Relaxed structures: Pt5PdSe12

In Pt5PdSe12, one Se atom in 24 (site 4 of 4) was replaced by As or Br. All runs used one cell of 36 atoms, in which the atoms and the lattice relaxed.

As substituting for Se (site 4 of 4) in Pt5PdSe12 (C2/m), 1 in 24, relaxed in r2SCAN+D3(BJ):
36
Lattice="-6.435 -0.0009 0.0107 -3.2168 5.5733 0.0071 -2.1875 -0.0066 -21.4391" pbc="T T T"
Pd -8.619 -0.002 -21.382
Pt -5.403 1.861 -21.379
Pt -8.614 3.715 -21.373
Se -4.329 0.002 -20.088
As -7.544 1.857 -20.145
Se -4.322 3.715 -20.087
Se -2.174 0.005 -17.46
Se -5.408 1.855 -17.456
Se -8.607 3.702 -17.45
Pt -6.467 -0.005 -16.151
Pt -3.249 1.854 -16.156
Pt -6.466 3.712 -16.148
Se -4.32 -0.004 -14.852
Se -7.538 1.852 -14.84
Se -4.318 3.712 -14.849
Se -5.39 1.856 -12.03
Se -8.606 3.705 -12.024
Se -5.382 5.568 -12.028
Pt -7.53 1.851 -10.719
Pt -4.312 3.71 -10.725
Pd -7.53 5.567 -10.719
Se -3.236 1.855 -9.42
Se -6.453 3.706 -9.414
Se -9.676 5.566 -9.408
Se -7.519 1.85 -6.598
Se -4.307 3.705 -6.604
Se -7.524 5.57 -6.594
Pt -5.375 1.851 -5.29
Pt -8.593 3.708 -5.295
Pt -5.375 5.566 -5.299
Se -3.224 1.85 -3.996
Se -6.448 3.711 -3.99
Se -9.664 5.562 -3.986
Se -4.32 0.068 -1.257
Se -7.436 1.867 -1.252
Se -4.327 3.655 -1.275

As substituting for Se (site 4 of 4) in Pt5PdSe12 (C2/m), 1 in 24, relaxed in rVV10:
36
Lattice="-6.5852 -0.0009 0.0101 -3.2918 5.7035 0.0073 -2.2403 -0.0087 -21.4494" pbc="T T T"
Pd -8.819 0.001 -21.416
Pt -5.535 1.904 -21.413
Pt -8.813 3.797 -21.407
Se -4.432 0.002 -20.095
As -7.719 1.902 -20.139
Se -4.423 3.8 -20.093
Se -2.227 0.003 -17.464
Se -5.536 1.896 -17.46
Se -8.81 3.786 -17.454
Pt -6.62 -0.007 -16.127
Pt -3.327 1.895 -16.131
Pt -6.619 3.797 -16.123
Se -4.423 -0.006 -14.804
Se -7.716 1.893 -14.79
Se -4.421 3.796 -14.8
Se -5.517 1.899 -12.054
Se -5.508 5.697 -12.052
Se -8.809 3.789 -12.047
Pt -7.707 1.893 -10.716
Pt -4.414 3.795 -10.721
Pd -7.707 5.695 -10.716
Se -3.313 1.897 -9.39
Se -6.604 3.789 -9.384
Se -9.905 5.694 -9.379
Se -7.696 1.893 -6.643
Se -4.407 3.792 -6.65
Se -7.699 5.698 -6.639
Pt -5.501 1.893 -5.312
Pt -8.794 3.793 -5.314
Pt -5.501 5.695 -5.319
Se -3.303 1.892 -3.99
Se -6.597 3.794 -3.984
Se -9.889 5.693 -3.981
Se -4.418 0.07 -1.309
Se -7.61 1.913 -1.304
Se -4.425 3.745 -1.324

Br substituting for Se (site 4 of 4) in Pt5PdSe12 (C2/m), 1 in 24, relaxed in r2SCAN+D3(BJ):
36
Lattice="-6.417 -0.0068 0.0014 -3.2025 5.561 0.0166 -2.2109 -0.0589 -21.9902" pbc="T T T"
Se -4.369 3.653 -20.779
Se -7.534 5.481 -20.773
Br -7.472 1.933 -20.48
Se -2.18 -0.017 -17.748
Se -5.371 1.832 -17.739
Se -8.602 3.698 -17.733
Pt -6.456 -0.02 -16.432
Pt -3.243 1.837 -16.427
Pt -6.451 3.688 -16.432
Se -4.313 -0.025 -15.13
Se -7.518 1.835 -15.118
Se -4.314 3.688 -15.117
Se -2.169 -0.022 -12.278
Se -5.38 1.833 -12.272
Se -8.588 3.677 -12.266
Pd -4.312 -0.029 -10.965
Pt -7.518 1.822 -10.959
Pt -4.308 3.681 -10.954
Se -3.239 1.826 -9.648
Se -6.445 3.668 -9.641
Se -9.657 5.525 -9.637
Se -7.524 1.815 -6.807
Se -4.303 3.675 -6.81
Se -7.506 5.516 -6.794
Pt -5.375 1.814 -5.51
Pt -8.583 3.665 -5.488
Pt -5.371 5.522 -5.483
Se -3.247 1.814 -4.191
Se -6.435 3.654 -4.185
Se -9.642 5.527 -4.18
Se -4.357 3.568 -1.476
Se -7.515 1.848 -1.376
Se -7.468 5.533 -1.366
Pt -3.193 1.837 -0.084
Pt -6.433 3.708 -0.078
Pd -3.233 5.509 -0.141

Br substituting for Se (site 4 of 4) in Pt5PdSe12 (C2/m), 1 in 24, relaxed in rVV10:
36
Lattice="-6.5721 -0.0076 -0.0005 -3.2794 5.696 0.0192 -2.2708 -0.0753 -21.8116" pbc="T T T"
Se -4.482 3.727 -20.558
Se -7.721 5.598 -20.553
Br -7.662 1.96 -20.247
Se -2.238 -0.03 -17.638
Se -5.501 1.866 -17.628
Se -8.815 3.78 -17.622
Pt -6.616 -0.032 -16.299
Pt -3.325 1.87 -16.292
Pt -6.611 3.766 -16.297
Se -4.423 -0.037 -14.975
Se -7.704 1.869 -14.96
Se -4.423 3.765 -14.959
Se -2.224 -0.03 -12.222
Se -5.513 1.872 -12.215
Se -8.799 3.757 -12.21
Pd -4.419 -0.038 -10.884
Pt -7.703 1.858 -10.879
Pt -4.415 3.763 -10.872
Se -3.32 1.864 -9.542
Se -6.603 3.746 -9.534
Se -9.895 5.65 -9.531
Se -7.709 1.855 -6.796
Se -4.409 3.759 -6.8
Se -7.688 5.645 -6.78
Pt -5.506 1.853 -5.477
Pt -8.792 3.749 -5.453
Pt -5.502 5.651 -5.447
Se -3.33 1.853 -4.132
Se -6.59 3.735 -4.125
Se -9.877 5.656 -4.122
Se -4.464 3.65 -1.482
Se -7.684 1.894 -1.384
Se -7.655 5.679 -1.371
Pt -3.264 1.88 -0.067
Pt -6.593 3.803 -0.06
Pd -3.311 5.643 -0.12
